Relaxed structures: Pt

Biaxial strain was applied to pure Pt in the (001) plane. Positive strain is tensile. The atoms and the rest of the lattice relaxed, so that the only stress is the imposed one.

Pt (Fm-3m), -0.5% biaxial strain in the (001) plane, relaxed in PBE (GPAW):
{"group": "I4/mmm", "cell": {"a": 2.791, "c": 3.997}, "sites": [["Pt", "2a", 0, 0, 0]]}

Pt (Fm-3m), -1% biaxial strain in the (001) plane, relaxed in PBE (GPAW):
{"group": "I4/mmm", "cell": {"a": 2.777, "c": 4.026}, "sites": [["Pt", "2a", 0, 0, 0]]}

Pt (Fm-3m), -1.5% biaxial strain in the (001) plane, relaxed in PBE (GPAW):
{"group": "I4/mmm", "cell": {"a": 2.763, "c": 4.054}, "sites": [["Pt", "2a", 0, 0, 0]]}

Pt (Fm-3m), -1.5% biaxial strain in the (001) plane, other dimensions held, relaxed in PBE (GPAW):
{"group": "I4/mmm", "cell": {"a": 2.763, "c": 3.968}, "sites": [["Pt", "2a", 0, 0, 0]]}
